MgZrRuRh (P4mm)

The starting structure is a calculated one from the Alexandria database (agm005182315).

Method
Structure relaxed by r2SCAN in our DFT code. Relaxed separately: PBEsol (our DFT code).

Computing times, on virtual CPUs of a shared AMD EPYC server
Method | k-points | One run
r2SCAN (our DFT code) | 11×11×6 | 42 s on 1 CPU
PBEsol (our DFT code) | 11×11×6 | 17 s on 1 CPU
TM (VASP) | 11×11×6 | not given
rSCAN (VASP) | 11×11×6 | not given
HSE06 (our DFT code) | 9×9×5 | 56 s on 2 CPUs
One run is the wall time to compute the 4-atom cell from scratch, at fixed geometry with those k-points, plus any analysis of its bands, orbitals and charges, which differs between methods.

The plasma energy is the unscreened one, from the bands' slopes on the Fermi surface, which was sampled on a fine grid of its own, and not on the k-mesh. It is not the plasmon's energy, which is shifted by transitions between bands. Among metals that have been measured, Drude fits to optical data mostly come within 10% of such values for simple and noble metals. They are up to about 40% lower for transition metals and their compounds, and lower still for strongly correlated ones. The mean over directions is a root mean square. The resistivity is only the part that phonons cause in a perfect, ordered crystal, by the Boltzmann equation with harmonic phonons and no thermal expansion. In tests, half of 74 compounds measured 1.1 to 2 times r2SCAN's value, or 1.2 to 2.1 times PBEsol's, in part from their defects. A quarter measured more, carbides often several times as much, and a few about a third less than was computed. The mean over directions is the inverse of the mean conductivity, and is near a polycrystal's value.

Structure
The crystal is tetragonal (P4mm). Its primitive cell in JSON:
{"lattice_angstrom": [[3.216, 0.0, 0.0], [0.0, 3.216, 0.0], [0.0, 0.0, 6.2562]], "species": ["Mg", "Zr", "Ru", "Rh"], "fractional": [[0.0, 0.0, 0.9994], [0.0, 0.0, 0.4926], [0.5, 0.5, 0.2509], [0.5, 0.5, 0.7529]]}

Properties
Method | Formation energy (eV/atom) | Volume per atom (Å³) | Resistivity from phonons at 300 K (mean over directions), in μΩ cm | Drude plasma energy (mean over directions), in eV
r2SCAN | −0.603 | 16.18 | 8.1 | 4.98
PBEsol | −0.523 | 15.89 | 8.0 | 4.88

It has no band gap in r2SCAN. It has none in HSE06 either. Local-orbital PBEsol in the program CP2K has no result, as it failed a test of convergence.

Stability
At 0 K, r2SCAN finds no imaginary vibration in a supercell of 128 atoms.